Crystal record: ScAl2Ga6 (P6/mmm)

ScAl2Ga6 was built from ScAl2B6 (P6/mmm) by replacing B by Ga.

Method
r2SCAN: meta-GGA DFT (VASP), gave the structure
PBEsol: plane-wave DFT (VASP), relaxed for itself
MACE-MPA-0: machine-learned potential, relaxed for itself
LDA: plane-wave DFT (GPAW), relaxed for itself

Computing times, on virtual CPUs of a shared Intel Xeon server
Method | k-points | One run
r2SCAN (VASP) | 7×7×9 | not given
PBEsol (VASP) | 7×7×9 | not given
LDA (GPAW) | 7×7×9 | 1.8 min on 2 CPUs
LAK (VASP) | 7×7×9 | not given
MACE-MPA-0 | n/a | under 1 s on 1 CPU
One run is the wall time to compute the 9-atom cell from scratch, at fixed geometry with those k-points, plus any analysis of its bands, orbitals and charges, which differs between methods.

The cell's proportions changed by 62% as it relaxed. A machine-learned potential finds that this structure, once disturbed, distorts and gains at least 9 meV per atom. Optical values are for the mean permittivity over polarisations, from direct transitions, broadened by 0.1 eV or more, and lack excitons, local fields and phonons. They have a k-mesh of their own (12×12×14), which can leave them a few per cent off. Free electrons have Gaussian fillings of 0.2 eV here, and an assumed damping of 0.1 eV. In tests on known metals, the reflectance of orange or red light was typically 5 points off, but up to 30 in coloured ones such as copper and gold. In tests on known crystals, the index and extinction at 193 nm were typically 0.1 off, and at times 0.6.

Structure
The crystal is hexagonal (P6/mmm). Its primitive cell in extended XYZ format, in Å:
9
Lattice="7.7027 0 0 -3.8513 6.6707 0 0 0 3.0298" pbc="T T T"
Ga 2.6 0 1.515
Ga 5.103 0 1.515
Ga 1.3 2.252 1.515
Ga 2.551 4.419 1.515
Ga -1.3 2.252 1.515
Ga -2.551 4.419 1.515
Al 0 4.447 0
Al 3.851 2.224 0
Sc 0 0 0

Properties
Property | r2SCAN | PBEsol | MACE-MPA-0 | LDA
Formation energy (eV/atom) | −0.056 | −0.122 | −0.110 | −0.121
Volume per atom (Å³) | 17.30 | 17.18 | 17.55 | 16.80
Reflectance at 589 nm (%) | 82.6 | 83.4 | n/a | n/a
Refractive index at 589 nm | 2.29 | 2.17 | n/a | n/a
Extinction coefficient at 193 nm | 2.34 | 2.27 | n/a | n/a
Bulk modulus (GPa) | n/a | n/a | 64 | n/a

It has no band gap in r2SCAN, and the states at the Fermi level are mainly Ga p and Sc d.

Stability
At 0 K, MACE-MPA-0 finds it unstable, with imaginary vibration at the zone centre (down to 54i cm⁻¹).